Relaxed structures: Pt5InBi

One point defect at a time was put into Pt5InBi: In vacancy; Pt vacancy (10-fold site). The perfect cell has 28 atoms. Its lattice was held, and the atoms relaxed.

A neutral In vacancy in Pt5InBi (P4/mmm), 28-atom cell, relaxed in r2SCAN:
{"group": "I4/mmm", "cell": {"a": 8.043, "c": 15.733}, "sites": [["Bi", "8f", 0.25, 0.25, 0.25], ["In", "2a", 0, 0, 0], ["In", "4c", 0, 0.5, 0], ["Pt", "8h", 0.2445, 0.2445, 0.5], ["Pt", "16n", 0, 0.2399, 0.3771], ["Pt", "16n", 0, 0.2528, 0.1248]]}

A neutral In vacancy in Pt5InBi (P4/mmm), 28-atom cell, relaxed in PBEsol:
{"group": "I4/mmm", "cell": {"a": 7.976, "c": 15.75}, "sites": [["Bi", "8f", 0.25, 0.25, 0.25], ["In", "2a", 0, 0, 0], ["In", "4c", 0, 0.5, 0], ["Pt", "8h", 0.2438, 0.2438, 0.5], ["Pt", "16n", 0, 0.2405, 0.3773], ["Pt", "16n", 0, 0.2525, 0.1244]]}

A neutral Pt vacancy (10-fold site) in Pt5InBi (P4/mmm), 28-atom cell, relaxed in r2SCAN:
27
Lattice="0 8.0431 0 -8.0431 0 0 4.0216 4.0216 7.8665" pbc="T T T"
Pt -4.022 0.026 0.004
Pt 0 0.013 0.021
Pt -4.022 3.996 0.004
Pt 0 4.009 0.021
In -6.104 2.011 0.102
In -1.939 2.011 0.102
Pt 0 6.032 1.941
Pt -4.022 2.011 1.989
Pt -6.043 4.048 1.978
Pt -2 4.048 1.978
Pt -4.022 6.032 1.965
Pt -6.043 8.017 1.978
Pt -2 8.017 1.978
Bi -4.022 4.032 3.94
Bi 0 3.994 3.895
Bi -4.022 8.032 3.94
Bi 0 8.071 3.895
Pt -4.022 10.054 5.84
Pt 0 10.054 5.844
Pt -2.005 4.052 5.896
Pt 2.005 4.052 5.896
Pt -4.022 6.032 5.916
Pt 0 6.032 5.855
Pt -2.005 8.012 5.896
Pt 2.005 8.012 5.896
In -2 10.054 7.822
In 2 10.054 7.822

A neutral Pt vacancy (10-fold site) in Pt5InBi (P4/mmm), 28-atom cell, relaxed in PBEsol:
27
Lattice="0 7.9762 0 -7.9762 0 0 3.9881 3.9881 7.875" pbc="T T T"
Pt -3.988 0.03 0.003
Pt -3.988 3.958 0.003
Pt 0 3.982 0.018
Pt 0 7.982 0.018
In -6.056 1.994 0.103
In -1.92 1.994 0.103
Pt 0 5.982 1.943
Pt -3.988 1.994 1.99
Pt -5.99 4.017 1.976
Pt -1.987 4.017 1.976
Pt -3.988 5.982 1.963
Pt -5.99 7.947 1.976
Pt -1.987 7.947 1.976
Bi -3.988 3.999 3.945
Bi 0 3.957 3.897
Bi -3.988 7.965 3.945
Bi 0 8.007 3.897
Pt -1.987 4.017 5.904
Pt 1.987 4.017 5.904
Pt -3.988 5.982 5.926
Pt 0 5.982 5.87
Pt -1.987 7.947 5.904
Pt 1.987 7.947 5.904
Pt -3.988 9.97 5.853
Pt 0 9.97 5.859
In -1.982 9.97 7.831
In 1.982 9.97 7.831
